Relaxed structures: CoGa

In CoGa, every Ga atom was replaced by Al or Sn. Each began in the structure of CoGa, and the atoms and the lattice relaxed within its symmetry.

CoSn (Pm-3m), spin-polarized, relaxed in LDA (VASP):
{"group": "Pm-3m", "cell": {"a": 3.075}, "sites": [["Co", "1a", 0, 0, 0], ["Sn", "1b", 0.5, 0.5, 0.5]]}

CoSn (Pm-3m), held on the lattice of CoGa, spin-polarized, relaxed in PBEsol (our DFT code):
{"group": "Pm-3m", "cell": {"a": 2.84}, "sites": [["Co", "1a", 0, 0, 0], ["Sn", "1b", 0.5, 0.5, 0.5]]}

CoSn (Pm-3m), held on the lattice of CoGa, spin-polarized, relaxed in LDA (VASP):
{"group": "Pm-3m", "cell": {"a": 2.812}, "sites": [["Co", "1a", 0, 0, 0], ["Sn", "1b", 0.5, 0.5, 0.5]]}

CoSn (Pm-3m), held on the lattice of CoGa, spin-polarized, relaxed in r2SCAN (our DFT code):
{"group": "Pm-3m", "cell": {"a": 2.844}, "sites": [["Co", "1a", 0, 0, 0], ["Sn", "1b", 0.5, 0.5, 0.5]]}
